Relaxed structures: TiAlN

In TiAlN, one Ti atom in 10 was replaced by V, Cr or Zr. All runs used one cell of 30 atoms, in which the atoms and the lattice relaxed.

TiAlN (I-4m2), relaxed in r2SCAN:
{"group": "I-4m2", "cell": {"a": 4.172, "c": 8.142}, "sites": [["Al", "4e", 0, 0, 0.2509], ["N", "2a", 0, 0, 0], ["N", "2d", 0, 0.5, 0.75], ["Ti", "4f", 0, 0.5, 0.5043]]}

TiAlN (I-4m2), relaxed in PBEsol:
{"group": "I-4m2", "cell": {"a": 4.164, "c": 8.085}, "sites": [["Al", "4e", 0, 0, 0.2516], ["N", "2a", 0, 0, 0], ["N", "2d", 0, 0.5, 0.75], ["Ti", "4f", 0, 0.5, 0.5038]]}

TiAlN (I-4m2), relaxed in HSE06:
{"group": "I-4m2", "cell": {"a": 4.141, "c": 8.204}, "sites": [["Al", "4e", 0, 0, 0.2531], ["N", "2a", 0, 0, 0], ["N", "2d", 0, 0.5, 0.75], ["Ti", "4f", 0, 0.5, 0.5072]]}

TiAlN (I-4m2), relaxed in HISS:
{"group": "I-4m2", "cell": {"a": 4.111, "c": 8.237}, "sites": [["Al", "4e", 0, 0, 0.2533], ["N", "2a", 0, 0, 0], ["N", "2d", 0, 0.5, 0.75], ["Ti", "4f", 0, 0.5, 0.5083]]}

V substituting for Ti in TiAlN (I-4m2), 1 in 10, relaxed in r2SCAN:
30
Lattice="-6.1082 -2.1223 4.0483 2.0491 -6.4047 4.0483 6.1082 2.1223 4.0483" pbc="T T T"
N -0.002 -0.02 0.018
N 0.025 -2.251 2.018
Al 0.013 -0.019 2.017
Ti 0.011 -2.222 4.018
Ti 4.089 -2.121 4.048
Ti -4.078 -2.037 4.018
Ti 2.045 -4.271 4.134
N -2.033 -2.13 4.056
N 2.043 -2.118 4.066
Ti 1.88 0.021 4.072
Al -2.074 -6.361 6.073
Al -4.069 -4.291 6.07
Al -0.017 -4.269 6.06
N 2.045 -4.271 6.109
Al 4.107 -4.273 6.06
N -2.054 -4.245 6.062
Al 6.164 -2.181 6.073
Al -2.033 -2.13 6.093
Al 2.028 -2.118 6.065
Al 4.075 -0.008 6.052
N 2.016 0.114 6.066
V 2.045 -4.271 8.01
Ti 0.205 -6.395 8.107
N 0.035 -4.281 8.09
N 4.056 -4.261 8.09
Ti 6.109 -4.299 8.097
Ti 0.162 -2.159 8.12
Ti 3.886 -2.147 8.107
N 0.037 -6.419 10.111
Al 2.052 -6.374 10.119

V substituting for Ti in TiAlN (I-4m2), 1 in 10, relaxed in PBEsol:
30
Lattice="-6.1125 -2.1085 4.0249 2.0495 -6.3603 4.0249 6.1125 2.1085 4.0249" pbc="T T T"
N -0.004 -0.013 0.011
N 0.022 -2.202 2.004
Al 0.008 -0.023 2.016
Ti 0.009 -2.215 3.997
N -2.035 -2.115 4.034
N 2.046 -2.109 4.036
Ti -4.079 -2.016 3.997
Ti 1.902 0.012 4.046
Ti 2.046 -4.241 4.108
Al -2.066 -6.325 6.046
Al -4.073 -4.26 6.023
N -2.056 -4.225 6.029
Al -0.011 -4.242 6.021
Al 4.103 -4.241 6.021
Al 6.158 -2.158 6.046
Al 2.034 -2.099 6.041
Al 4.077 -0.007 6.013
N 2.02 0.08 6.029
N 2.046 -4.241 6.072
Al -2.035 -2.115 6.065
Ti 6.107 -4.27 8.044
Ti -2.015 -4.213 8.044
N 0.04 -4.245 8.046
V 2.046 -4.241 7.975
N 4.051 -4.237 8.046
Ti 0.173 -6.351 8.062
Ti 0.14 -2.135 8.071
Ti 3.919 -2.132 8.062
Al 2.052 -6.331 10.048
N 0.036 -6.366 10.054

Cr substituting for Ti in TiAlN (I-4m2), 1 in 10, spin-polarized, relaxed in r2SCAN:
30
Lattice="-6.1201 -2.145 4.0375 2.0313 -6.4106 4.0375 6.1201 2.145 4.0375" pbc="T T T"
N 0.015 -2.218 2.002
Ti -4.088 -2.146 4.004
N -2.042 -2.14 4.044
Ti 0.004 -2.135 4.004
Ti 2.027 0.008 4.043
N 2.021 -6.412 4.058
Ti 2.034 -4.273 4.114
N 2.047 -2.134 4.058
Al -2.074 -6.41 6.043
Al -4.089 -4.267 6.031
N -2.057 -4.297 6.044
Al 6.142 -2.136 6.043
Al 0.006 -0.013 6.031
Al 4.078 0.005 6.032
N 2.021 0.083 6.039
Al 2.03 -6.409 6.079
Al 0.003 -4.275 6.054
N 2.034 -4.273 6.117
Al 4.065 -4.271 6.054
Al -2.042 -2.14 6.061
Al 2.038 -2.137 6.079
Ti -2.041 -4.295 8.041
Ti 6.109 -4.251 8.041
Ti 0.036 -6.414 8.087
N 0.021 -4.281 8.066
Cr 2.034 -4.273 8.123
N 4.047 -4.265 8.066
Ti 0.01 -2.143 8.08
Ti 4.032 -2.132 8.087
N 0.005 -6.393 10.081

Cr substituting for Ti in TiAlN (I-4m2), 1 in 10, spin-polarized, relaxed in PBEsol:
30
Lattice="-6.0938 -2.1046 4.028 2.0397 -6.3387 4.028 6.0938 2.1046 4.028" pbc="T T T"
N 0.03 -2.224 2.001
Al 0.005 -0.019 2.017
Ti 0.012 -2.223 3.996
N -2.03 -2.11 4.035
N 2.042 -2.091 4.037
Ti -4.071 -1.997 3.996
N 6.086 2.081 4.037
Ti 1.866 0.026 4.05
Ti 2.037 -4.227 4.153
Al -2.092 -6.297 6.037
Al -4.066 -4.246 6.031
N -2.06 -4.212 6.029
Al -0.014 -4.233 6.029
Al 4.089 -4.22 6.029
Al 6.166 -2.156 6.037
Al 2.03 -2.096 6.045
Al 4.064 -0.005 6.018
N 2.004 0.109 6.029
N 2.037 -4.227 6.101
Al -2.03 -2.11 6.065
Ti 6.077 -4.263 8.049
Ti -2.003 -4.19 8.049
N 0.053 -4.236 8.038
Cr 2.037 -4.227 8.002
N 4.022 -4.217 8.038
Ti 0.195 -6.326 8.064
Ti 0.169 -2.141 8.078
Ti 3.879 -2.127 8.064
N 0.041 -6.346 10.057
Al 2.046 -6.312 10.059

Cr substituting for Ti in TiAlN (I-4m2), 1 in 10, spin-polarized, relaxed in HSE06:
30
Lattice="-6.0834 -2.1301 4.0623 2.0284 -6.3928 4.0623 6.0834 2.1301 4.0623" pbc="T T T"
N 0.007 -2.194 2.014
Ti -4.06 -2.189 4.01
Ti 0.005 -2.072 4.01
N 2.015 -6.382 4.087
Ti -1.997 -4.26 4.091
Ti 2.028 -4.262 4.121
N -2.028 -2.131 4.082
N 2.041 -2.142 4.087
Ti 2.066 -0.009 4.08
Al -2.042 -6.395 6.084
Al 2.018 -6.388 6.138
N -2.033 -4.289 6.082
Al 0.024 -4.257 6.085
Al 4.033 -4.267 6.085
Al -4.063 -4.211 6.054
Al -2.028 -2.131 6.109
Al 2.038 -2.136 6.138
Al 6.098 -2.129 6.084
Al 0.007 -0.05 6.054
Al 4.056 -0.001 6.062
N 2.021 0.063 6.076
N 2.028 -4.262 6.156
Ti -2.029 -4.283 8.061
N 0.008 -4.255 8.118
N 4.049 -4.269 8.118
Ti 6.086 -4.241 8.061
Ti -0.038 -2.122 8.143
Ti -0.03 -6.394 8.153
Cr 2.028 -4.262 8.188
N 0.007 -6.365 10.144

Zr substituting for Ti in TiAlN (I-4m2), 1 in 10, relaxed in r2SCAN:
30
Lattice="-6.5887 -2.0089 4.0522 2.2334 -6.1439 4.0522 6.5887 2.0089 4.0522" pbc="T T T"
N -0.082 -1.973 2.055
Ti 2.222 -4.1 3.921
Ti -4.378 -2.253 4.039
N 2.204 -2.053 4.013
N -2.189 -2.032 4.048
Ti 0 -1.811 4.039
Ti -2.081 -4.08 4.129
Ti 2.273 -0.027 4.096
N -1.901 -4.053 6.05
Al 0.109 -4.081 6.046
N 2.222 -4.1 6.035
Al 4.336 -4.119 6.046
Al -2.09 -6.12 6.117
Al 2.22 -6.083 6.066
Al -4.579 -4.007 6.103
Al 2.224 -2.117 6.066
Al 6.534 -2.08 6.117
Al -2.189 -2.032 6.07
Al 0.201 -0.058 6.103
N 2.293 -0.083 6.107
Al 4.4 -0.023 6.103
Ti 6.633 -4.174 8.017
Ti -2.188 -4.025 8.017
N -0.049 -4.082 8.122
N 4.494 -4.118 8.122
Ti -0.062 -2.028 8.148
N 0.007 -0.003 8.065
Ti -0.064 -6.128 8.182
Zr 2.222 -4.1 8.237
N -0.244 -6.156 10.102

Zr substituting for Ti in TiAlN (I-4m2), 1 in 10, relaxed in PBEsol:
30
Lattice="-6.4628 -2.0408 4.0507 2.1626 -6.1493 4.0507 6.4628 2.0408 4.0507" pbc="T T T"
N -0.056 -1.992 2.043
Ti 2.16 -4.1 3.987
Ti -4.3 -2.201 4.013
N -2.153 -2.046 4.045
N 2.133 -2.046 4.032
Ti -0.005 -1.891 4.013
Ti -2.03 -4.098 4.101
Ti 2.206 -0.005 4.107
Al 0.022 -4.088 6.042
N 2.16 -4.1 6.011
Al 4.298 -4.113 6.042
Al -2.104 -6.155 6.115
Al 2.159 -6.118 6.075
Al -4.311 -4.052 6.089
N -2.088 -4.075 6.073
Al 2.161 -2.083 6.075
Al -2.153 -2.046 6.077
Al 6.424 -2.046 6.115
N 2.214 -0.06 6.094
Al 0.006 -0.041 6.089
Al 4.31 -0.005 6.088
Ti -2.176 -4.061 8.052
N -0.083 -4.094 8.098
N 4.403 -4.107 8.098
Ti 6.496 -4.14 8.052
N 0.024 -0.005 8.082
Ti -0.113 -6.144 8.152
Zr 2.16 -4.1 8.165
Ti -0.049 -2.047 8.158
N -0.055 -6.167 10.124

Zr substituting for Ti in TiAlN (I-4m2), 1 in 10, relaxed in HSE06:
30
Lattice="-6.5923 -1.9903 4.0621 2.2344 -6.0862 4.0621 6.5923 1.9903 4.0621" pbc="T T T"
N -0.069 -1.953 2.056
Ti 2.223 -4.061 3.953
Ti -4.378 -2.241 4.033
N -2.19 -2.013 4.044
N 2.203 -2.034 4.016
Ti -0.002 -1.786 4.033
Ti 2.272 -0.024 4.128
Ti -2.093 -4.039 4.156
N 2.223 -4.061 6.049
Al 4.35 -4.078 6.043
Al 0.097 -4.045 6.043
Al -2.097 -6.061 6.149
Al 2.23 -6.026 6.091
Al -4.561 -3.969 6.104
N -1.925 -4.009 6.064
Al 2.217 -2.097 6.091
Al 6.543 -2.061 6.149
Al -2.19 -2.013 6.107
Al 0.181 -0.057 6.104
N 2.281 -0.084 6.119
Al 4.402 -0.023 6.099
Ti 6.632 -4.122 8.035
Ti -2.186 -4.001 8.035
N 4.49 -4.077 8.141
N -0.043 -4.046 8.141
N 0.009 -0.003 8.078
Ti -0.053 -6.074 8.218
Zr 2.223 -4.061 8.228
Ti -0.06 -2.012 8.19
N -0.221 -6.103 10.127
